Tetragonal YCoFeSiGe from first principles

YCoFeSiGe was built from YCoRuGe2 (I-4m2) by replacing Ru by Fe, then making a 1 + 1 superlattice of Ge and Si (100) planes.

r2SCAN: meta-GGA DFT (VASP), gave the structure
HSE06: hybrid DFT (VASP), at the r2SCAN geometry
PBEsol: plane-wave DFT (GPAW), relaxed for itself
PET-OMat-S: machine-learned potential, relaxed for itself

Computing times, on virtual CPUs of a shared Intel Xeon server
Method | k-points | One run
r2SCAN (VASP) | 8×8×3 | not given
r2SCAN (GPAW) | 8×8×3 | 3.5 min on 8 CPUs
PBEsol (GPAW) | 8×8×3 | 92 s on 6 CPUs
r2SCAN-L (VASP) | 8×8×3 | not given
LAK (VASP) | 8×8×3 | not given
HSE06 (VASP) | 8×8×4 | not given
PET-OMat-S | n/a | under 1 s on 1 CPU
One run is the wall time to compute the 10-atom cell from scratch, at fixed geometry with those k-points, plus any analysis of its bands, orbitals and charges, which differs between methods. HSE06 (VASP) takes its exact exchange from every second k-point along each axis.

The properties listed below are for a state with no moment on Co or Fe. HSE06 tends to make a metal's bands too wide and its moments too large, so a GGA is often nearer to measurement. The density of states is a broadened average over interpolated bands, and can be 20% or more from the value at the Fermi level itself.

The crystal is tetragonal (P-4m2). Its primitive cell in POSCAR format:
YCoFeSiGe
1.0
0 0 3.943
3.943 0 0
0 9.7118 0
Co Si Ge Y Fe
2 2 2 2 2
Direct
0 0.5 0.743
0.5 0 0.257
0 0 0.6312
0 0 0.3688
0.5 0.5 0.1344
0.5 0.5 0.8656
0 0 0
0.5 0.5 0.5
0 0.5 0.2567
0.5 0 0.7433

At 0 K, PET-OMat-S finds no imaginary vibration in a supercell of 40 atoms.

Method | Formation energy (eV/atom) | Volume per atom (Å³) | Bulk modulus (GPa) | Density of states within 0.4 eV of E_F (states/eV per atom)
r2SCAN | −0.566 | 15.10 | n/a | 0.53
HSE06 | n/a | n/a | n/a | 0.32
PBEsol | −0.732 | 14.92 | n/a | 0.67
PET-OMat-S | −0.659 | 15.37 | 135 | n/a

It has no band gap in r2SCAN, and the states at the Fermi level are mainly Fe d and Co d. It has none in HSE06 either. LAK in the program VASP disagrees on the formation energy, giving −0.332 eV/atom.